Relaxed structures: RbO3Br

In RbO3Br, every Br atom was replaced by Cl or I. Each began in the structure of RbO3Br, and the atoms and the lattice relaxed within its symmetry.

RbO3I (R3m), relaxed in PBE (VASP):
{"group": "R3m", "cell": {"a": 6.473, "c": 8.207}, "sites": [["I", "3a", 0, 0, 0.4875], ["O", "9b", 0.0426, 0.5213, 0.0508], ["Rb", "3a", 0, 0, 0.9962]]}

RbO3Cl (R3m), held on the lattice of RbO3Br, relaxed in PBE (VASP):
{"group": "R3m", "cell": {"a": 6.291, "c": 8.686}, "sites": [["Cl", "3a", 0, 0, 0.4623], ["O", "9b", 0.0762, 0.5381, 0.0637], ["Rb", "3a", 0, 0, 0.9825]]}
